Relaxed structures: La2Zn2AsSbO2

The amount of Ga in La2Zn2AsSbO2 was varied, by putting it in place of one Zn atom in cells of 64, 32 and 16 atoms. In each cell the atoms and the lattice relaxed.

La2Zn2AsSbO2 (P4mm), relaxed in PBEsol+U (VASP):
{"group": "P4mm", "cell": {"a": 4.111, "c": 9.199}, "sites": [["As", "1b", 0.5, 0.5, 0.1865], ["La", "1a", 0, 0, 0.0016], ["La", "1b", 0.5, 0.5, 0.7443], ["O", "2c", 0, 0.5, 0.8721], ["Sb", "1a", 0, 0, 0.5377], ["Zn", "2c", 0, 0.5, 0.351]]}

Ga substituting for Zn in La2Zn2AsSbO2 (P4mm), 6.25% Ga, relaxed in r2SCAN (our DFT code):
{"group": "Fmm2", "cell": {"a": 16.668, "b": 16.729, "c": 18.636}, "sites": [["As", "8c", 0, 0.1241, 0.5309], ["As", "8c", 0, 0.1276, 0.0289], ["As", "16e", 0.2489, 0.1254, 0.5313], ["Ga", "4a", 0, 0, 0.9507], ["La", "8c", 0, 0.1247, 0.2514], ["La", "8c", 0, 0.1256, 0.7518], ["La", "8d", 0.1246, 0, 0.6253], ["La", "8d", 0.1255, 0, 0.1248], ["La", "16e", 0.1249, 0.2496, 0.6248], ["La", "16e", 0.2497, 0.1252, 0.2515], ["O", "4a", 0, 0, 0.188], ["O", "4a", 0, 0, 0.6899], ["O", "8b", 0.25, 0.25, 0.1889], ["O", "8c", 0, 0.2499, 0.1889], ["O", "8d", 0.25, 0, 0.6891], ["O", "16e", 0.1249, 0.125, 0.6894], ["O", "16e", 0.1249, 0.1249, 0.1883], ["Sb", "8d", 0.1252, 0, 0.3572], ["Sb", "8d", 0.1261, 0, 0.8598], ["Sb", "16e", 0.125, 0.2489, 0.3569], ["Zn", "4a", 0, 0, 0.45], ["Zn", "8b", 0.25, 0.25, 0.4491], ["Zn", "8c", 0, 0.2473, 0.4492], ["Zn", "8d", 0.2484, 0, 0.4511], ["Zn", "16e", 0.1243, 0.1245, 0.4493], ["Zn", "16e", 0.1278, 0.1283, 0.9493]]}

Ga substituting for Zn in La2Zn2AsSbO2 (P4mm), 6.25% Ga, relaxed in PBEsol (our DFT code):
{"group": "Fmm2", "cell": {"a": 16.514, "b": 16.571, "c": 18.28}, "sites": [["As", "8c", 0, 0.1242, 0.533], ["As", "8c", 0, 0.1278, 0.0311], ["As", "16e", 0.2489, 0.1254, 0.5336], ["Ga", "4a", 0, 0, 0.9507], ["La", "8c", 0, 0.1247, 0.2521], ["La", "8c", 0, 0.1255, 0.7525], ["La", "8d", 0.1246, 0, 0.6241], ["La", "8d", 0.1254, 0, 0.1236], ["La", "16e", 0.1249, 0.2496, 0.6237], ["La", "16e", 0.2497, 0.1252, 0.2521], ["O", "4a", 0, 0, 0.1879], ["O", "4a", 0, 0, 0.6898], ["O", "8b", 0.25, 0.25, 0.1887], ["O", "8c", 0, 0.25, 0.1888], ["O", "8d", 0.25, 0, 0.1889], ["O", "16e", 0.1249, 0.1249, 0.6893], ["O", "16e", 0.1249, 0.1249, 0.1882], ["Sb", "8d", 0.1252, 0, 0.3553], ["Sb", "8d", 0.1265, 0, 0.8578], ["Sb", "16e", 0.1251, 0.249, 0.355], ["Zn", "4a", 0, 0, 0.4502], ["Zn", "8b", 0.25, 0.25, 0.4495], ["Zn", "8c", 0, 0.2473, 0.4492], ["Zn", "8d", 0.2482, 0, 0.4517], ["Zn", "16e", 0.1244, 0.1245, 0.4495], ["Zn", "16e", 0.1278, 0.1282, 0.9496]]}

Ga substituting for Zn in La2Zn2AsSbO2 (P4mm), 12.5% Ga, relaxed in r2SCAN (our DFT code):
32
Lattice="0 -8.3982 0 -8.367 0 0 4.1835 -4.1991 -9.2652" pbc="T T T"
O -4.181 -10.499 -8.083
O -0.002 -10.499 -8.083
O -2.092 -8.398 -8.068
O 2.092 -8.398 -8.063
O -4.181 -6.297 -8.083
O -0.002 -6.297 -8.083
O -2.092 -4.199 -8.104
O 2.092 -4.199 -8.088
La -2.092 -10.505 -6.924
La 2.092 -10.501 -6.925
La -2.092 -6.291 -6.924
La 2.092 -6.295 -6.925
Sb -4.18 -4.199 -4.985
Sb -0.004 -4.199 -4.985
Sb -4.16 -8.398 -4.915
Sb -0.024 -8.398 -4.915
Zn -4.146 -6.251 -3.25
Zn -0.038 -6.251 -3.25
Zn -6.275 -4.199 -3.276
Zn -2.092 -4.199 -3.269
Zn -4.146 -2.147 -3.25
Zn -0.038 -2.147 -3.25
Ga -6.275 -8.398 -3.224
Zn -2.092 -8.398 -3.191
As -6.275 -6.259 -1.782
As -6.275 -2.139 -1.782
As -2.092 -6.282 -1.723
As -2.092 -2.116 -1.723
La -4.181 -8.398 -0.008
La -0.002 -8.398 -0.008
La -8.364 -4.199 0
La -4.187 -4.199 0

Ga substituting for Zn in La2Zn2AsSbO2 (P4mm), 12.5% Ga, relaxed in PBEsol (our DFT code):
32
Lattice="0 -8.3214 0 -8.2949 0 0 4.1475 -4.1607 -9.0802" pbc="T T T"
O -4.145 -10.403 -7.924
O -0.002 -10.403 -7.924
O -2.074 -8.321 -7.909
O 2.074 -8.321 -7.902
O -4.145 -6.24 -7.924
O -0.002 -6.24 -7.924
O -2.074 -4.161 -7.945
O 2.074 -4.161 -7.927
La -2.074 -10.409 -6.774
La 2.074 -10.405 -6.774
La -2.074 -6.233 -6.774
La 2.074 -6.238 -6.774
Sb -4.119 -8.321 -4.853
Sb -0.028 -8.321 -4.853
Sb -4.14 -4.161 -4.924
Sb -0.008 -4.161 -4.924
Ga -6.221 -8.321 -3.158
Zn -4.11 -6.193 -3.181
Zn -0.038 -6.193 -3.181
Zn -6.221 -4.161 -3.22
Zn -2.074 -4.161 -3.195
Zn -4.11 -2.128 -3.181
Zn -0.038 -2.128 -3.181
Zn -2.074 -8.321 -3.115
As -6.221 -6.197 -1.708
As -6.221 -2.124 -1.708
As -2.074 -6.224 -1.647
As -2.074 -2.097 -1.647
La -4.145 -8.321 -0.028
La -0.003 -8.321 -0.028
La -4.15 -4.161 -0.02
La 0.002 -4.161 -0.02

Ga substituting for Zn in La2Zn2AsSbO2 (P4mm), 25% Ga, relaxed in r2SCAN (our DFT code):
16
Lattice="-4.1823 -4.2624 0 -4.1823 4.2624 0 4.1823 0 -9.2075" pbc="T T T"
O 0 -2.131 -8.041
O -2.091 0 -8.041
O 2.091 0 -8.027
O 0 2.131 -8.041
La -2.091 -2.129 -6.904
La -2.091 2.129 -6.904
Sb -4.162 0 -4.911
Sb -0.021 0 -4.911
Zn -4.182 -2.131 -3.235
Ga -6.274 0 -3.19
Zn -2.091 0 -3.175
Zn -4.182 2.131 -3.235
As -2.091 -2.093 -1.74
As -2.091 2.093 -1.74
La -4.176 0 -0.011
La -0.006 0 -0.011

Ga substituting for Zn in La2Zn2AsSbO2 (P4mm), 25% Ga, relaxed in PBEsol (our DFT code):
16
Lattice="-4.1499 -4.222 0 -4.1499 4.222 0 4.1499 0 -9.0141" pbc="T T T"
O 0 -2.111 -7.875
O -2.075 0 -7.871
O 2.075 0 -7.858
O 0 2.111 -7.875
La -2.075 -2.11 -6.748
La -2.075 2.11 -6.748
Sb -4.128 0 -4.845
Sb -0.022 0 -4.845
Zn -4.15 -2.111 -3.16
Zn -4.15 2.111 -3.16
Ga -6.225 0 -3.118
Zn -2.075 0 -3.111
As -2.075 -2.071 -1.663
As -2.075 2.071 -1.663
La -4.144 0 -0.031
La -0.006 0 -0.031

Ga substituting for Zn in La2Zn2AsSbO2 (P4mm), 25% Ga, relaxed in PBEsol+U (VASP):
16
Lattice="-4.1442 -4.2088 0 -4.1442 4.2088 0 4.1442 0 -9.038" pbc="T T T"
O 0 -2.104 -7.893
O -2.072 0 -7.889
O 2.072 0 -7.877
O 0 2.104 -7.893
La -2.072 -2.105 -6.758
La -2.072 2.105 -6.758
Sb -4.118 0 -4.854
Sb -0.027 0 -4.854
Zn -4.144 -2.104 -3.17
Zn -4.144 2.104 -3.17
Ga -6.216 0 -3.129
Zn -2.072 0 -3.129
As -2.072 -2.052 -1.685
As -2.072 2.052 -1.685
La -4.14 0 -0.023
La -0.004 0 -0.023
